Computed properties of W3TiS4Te4 (Pm)

W3TiS4Te4 was built from W3MoS4Te4 (Pm; itself made from WTe2 by substitution) by replacing Mo by Ti.

r2SCAN+D3(BJ): meta-GGA DFT (our DFT code), gave the structure
PBE+D3(BJ): plane-wave DFT (our DFT code), relaxed for itself

Computing times, on virtual CPUs of a shared Intel Xeon (Granite Rapids) server
Method | k-points | One run
r2SCAN+D3(BJ) (our DFT code) | 5×9×2 | 4.9 min on 1 CPU
r2SCAN+D3(BJ) (VASP) | 5×9×2 | not given
PBE+D3(BJ) (our DFT code) | 5×9×2 | 2.3 min on 1 CPU
r2SCAN (our DFT code) | 5×9×2 | 80 s on 1 CPU
One run is the wall time to compute the 12-atom cell from scratch, at fixed geometry with those k-points, plus any analysis of its bands, orbitals and charges, which differs between methods.

The density of states is a broadened average over interpolated bands, and can be 20% or more from the value at the Fermi level itself. The formation energy's elemental references include the S8 molecule.

The crystal is monoclinic, Pm (No. 6), with a = 6.141 Å, b = 3.281 Å, c = 13.250 Å, β = 91.0°. Its sites are S 1a (0.277, 0, 0.5948), 1b (0.774, 1/2, 0.6366), 1a (0.928, 0, 0.3809), 1b (0.063, 1/2, 0.8564); Ti 1a (0.951, 0, 0.9698); Te 1b (0.727, 1/2, 0.1079), 1a (0.234, 0, 0.1319), 1a (0.564, 0, 0.8503), 1b (0.421, 1/2, 0.3825); W 1b (0.040, 1/2, 0.5025), 1b (0.347, 1/2, 0.9811), 1a (0.674, 0, 0.5147).

Formation energy (eV/atom): r2SCAN+D3(BJ) gives −0.572, PBE+D3(BJ) gives −0.531
Volume per atom (Å³): r2SCAN+D3(BJ) gives 22.24, PBE+D3(BJ) gives 21.34
Density of states within 0.4 eV of E_F (states/eV per atom): r2SCAN+D3(BJ) gives 0.42, PBE+D3(BJ) gives 0.44

It has no band gap in r2SCAN+D3(BJ), and the states at the Fermi level are mainly W d and Te p.